Computed properties of Ti4SnN2O (P-6m2)

The starting structure is a calculated one from the Open Quantum Materials Database.

Method
We optimised the atoms and lattice with plane-wave r2SCAN in our DFT code, keeping the symmetry. We then ran the hybrid HSE06 (our DFT code) on the result. For comparison we relaxed it with PBEsol (our DFT code) and the machine-learned potential SevenNet-l3i5.

Computing times, on virtual CPUs of a shared AMD EPYC server
Method | k-points | One run
r2SCAN (our DFT code) | 15×15×3 | 50 s on 1 CPU
r2SCAN (VASP) | 15×15×3 | not given
PBEsol (our DFT code) | 15×15×3 | 32 s on 1 CPU
r2SCAN (our DFT code, second run) | 15×15×3 | 24 s on 1 CPU
HSE06 (our DFT code) | 14×14×3 | 45 s on 8 CPUs
HISS (our DFT code) | 14×14×3 | 39 s on 8 CPUs
SevenNet-l3i5 | n/a | under 1 s on 1 CPU
PBEsol+DMFT (w2dynamics) | 12×12×4 | not given
One run is the wall time to compute the 8-atom cell from scratch, at fixed geometry with those k-points, plus any analysis of its bands, orbitals and charges, which differs between methods. DMFT's k-points and times are for primitive cells, which can have fewer atoms, and one run covers its bands and all the iterations of its loop.

HSE06 tends to make a metal's bands too wide and its moments too large, so a GGA is often nearer to measurement. The density of states is a broadened average over interpolated bands, and can be 20% or more from the value at the Fermi level itself.

Properties
Property | r2SCAN | HSE06 | PBEsol | SevenNet-l3i5
Formation energy (eV/atom) | −1.734 | n/a | −1.745 | −1.602
Volume per atom (Å³) | 12.02 | n/a | 11.77 | 12.45
Bulk modulus (GPa) | n/a | n/a | 192 | 181
Density of states at E_F (states/eV per atom) | 0.52 | 0.41 | 0.52 | n/a
Shear modulus (GPa) | n/a | n/a | 105 | 73
Debye temperature from elasticity (K) | n/a | n/a | 596 | 504
Highest phonon at Γ (cm⁻¹) | n/a | n/a | 642 | 532

It has no band gap in r2SCAN, and the states at the Fermi level are mainly Ti d. It has none in HSE06 or HISS either. Dynamical mean-field theory (PBEsol+DMFT in w2dynamics; U = 4.6 eV and J = 0.57 eV on Ti d; a static U of 6 eV on N p and 8 eV on O p) describes the paramagnet at 600 K. Such results depend on U and J, and some true Mott insulators stay metals. The paramagnet is a Fermi liquid. It has a mass enhancement of 1.2 and no large unscreened d moment.

Stability
At 0 K, PBEsol finds no imaginary vibration at the zone centre.

Structure
Hexagonal, P-6m2 (No. 187), with a = 3.063 Å, c = 11.830 Å
N 2h (1/3, 2/3, 0.2908)
O 1b (0, 0, 1/2)
Ti 2i (2/3, 1/3, 0.3822), 2g (0, 0, 0.1981)
Sn 1e (2/3, 1/3, 0)